Relaxed structures: In8SeSTe6

Hydrostatic pressure was applied to In8SeSTe6. The atoms and the lattice relaxed at each pressure.

In8SeSTe6 (Cmm2), unstable to distortion according to a learned potential, relaxed in r2SCAN (VASP):
{"group": "Cmm2", "cell": {"a": 7.102, "b": 12.036, "c": 12.004}, "sites": [["In", "4c", 0.25, 0.25, 0.0009], ["In", "4c", 0.25, 0.25, 0.5024], ["In", "4d", 0.2411, 0, 0.7611], ["In", "4d", 0.2442, 0.5, 0.2406], ["S", "2a", 0, 0, 0.9131], ["Se", "2b", 0, 0.5, 0.0756], ["Te", "2a", 0, 0, 0.573], ["Te", "2b", 0, 0.5, 0.4265], ["Te", "4e", 0, 0.1796, 0.2443], ["Te", "4e", 0, 0.3214, 0.7566]]}

In8SeSTe6 (Cmm2), at 1 GPa, relaxed in r2SCAN (VASP):
{"group": "Cmm2", "cell": {"a": 7.048, "b": 11.84, "c": 11.812}, "sites": [["In", "4c", 0.25, 0.25, 0.0006], ["In", "4c", 0.25, 0.25, 0.5018], ["In", "4d", 0.2411, 0, 0.7621], ["In", "4d", 0.2442, 0.5, 0.24], ["S", "2a", 0, 0, 0.9174], ["Se", "2b", 0, 0.5, 0.0718], ["Te", "2a", 0, 0, 0.571], ["Te", "2b", 0, 0.5, 0.429], ["Te", "4e", 0, 0.1825, 0.2451], ["Te", "4e", 0, 0.3186, 0.7558]]}

In8SeSTe6 (Cmm2), at 1 GPa, relaxed in PBE (VASP):
{"group": "Cmm2", "cell": {"a": 7.065, "b": 11.851, "c": 11.859}, "sites": [["In", "4c", 0.25, 0.25, 0.0008], ["In", "4c", 0.25, 0.25, 0.5017], ["In", "4d", 0.2413, 0, 0.7607], ["In", "4d", 0.2443, 0.5, 0.2413], ["S", "2a", 0, 0, 0.9171], ["Se", "2b", 0, 0.5, 0.0712], ["Te", "2a", 0, 0, 0.5676], ["Te", "2b", 0, 0.5, 0.4324], ["Te", "4e", 0, 0.1851, 0.2463], ["Te", "4e", 0, 0.3161, 0.7551]]}

In8SeSTe6 (Cmm2), at 2 GPa, relaxed in r2SCAN (VASP):
{"group": "Cmm2", "cell": {"a": 7.001, "b": 11.676, "c": 11.622}, "sites": [["In", "4c", 0.25, 0.25, 0.0004], ["In", "4c", 0.25, 0.25, 0.5014], ["In", "4d", 0.2411, 0, 0.7632], ["In", "4d", 0.2441, 0.5, 0.2394], ["S", "2a", 0, 0, 0.9216], ["Se", "2b", 0, 0.5, 0.068], ["Te", "2a", 0, 0, 0.5688], ["Te", "2b", 0, 0.5, 0.4317], ["Te", "4e", 0, 0.1849, 0.2459], ["Te", "4e", 0, 0.3162, 0.7548]]}

In8SeSTe6 (Cmm2), at 2 GPa, relaxed in PBE (VASP):
{"group": "Cmm2", "cell": {"a": 7.019, "b": 11.673, "c": 11.671}, "sites": [["In", "4c", 0.25, 0.25, 0.0007], ["In", "4c", 0.25, 0.25, 0.5017], ["In", "4d", 0.2413, 0, 0.7618], ["In", "4d", 0.2442, 0.5, 0.2403], ["S", "2a", 0, 0, 0.9215], ["Se", "2b", 0, 0.5, 0.067], ["Te", "2a", 0, 0, 0.5655], ["Te", "2b", 0, 0.5, 0.4346], ["Te", "4e", 0, 0.1877, 0.2471], ["Te", "4e", 0, 0.3135, 0.7541]]}

In8SeSTe6 (Cmm2), at 3 GPa, relaxed in r2SCAN (VASP):
{"group": "Cmm2", "cell": {"a": 6.971, "b": 11.535, "c": 11.474}, "sites": [["In", "4c", 0.25, 0.25, 0.0003], ["In", "4c", 0.25, 0.25, 0.5013], ["In", "4d", 0.2411, 0, 0.764], ["In", "4d", 0.2441, 0.5, 0.2387], ["S", "2a", 0, 0, 0.9249], ["Se", "2b", 0, 0.5, 0.0649], ["Te", "2a", 0, 0, 0.5672], ["Te", "2b", 0, 0.5, 0.4334], ["Te", "4e", 0, 0.1868, 0.2465], ["Te", "4e", 0, 0.3142, 0.754]]}
